Relaxed structures: InGaAl2N4

In InGaAl2N4, every In atom was replaced by Sc, Y or Sb. Each began in the structure of InGaAl2N4, and the atoms and the lattice relaxed within its symmetry.

YGaAl2N4 (P3m1), held on the lattice of InGaAl2N4, relaxed in PBE (VASP):
{"group": "P3m1", "cell": {"a": 3.254, "c": 10.644}, "sites": [["Al", "1a", 0, 0, 0.9792], ["Al", "1b", "1/3", "2/3", 0.753], ["Ga", "1a", 0, 0, 0.5202], ["N", "1a", 0, 0, 0.1546], ["N", "1a", 0, 0, 0.705], ["N", "1b", "1/3", "2/3", 0.462], ["N", "1b", "1/3", "2/3", 0.9305], ["Y", "1b", "1/3", "2/3", 0.2454]]}
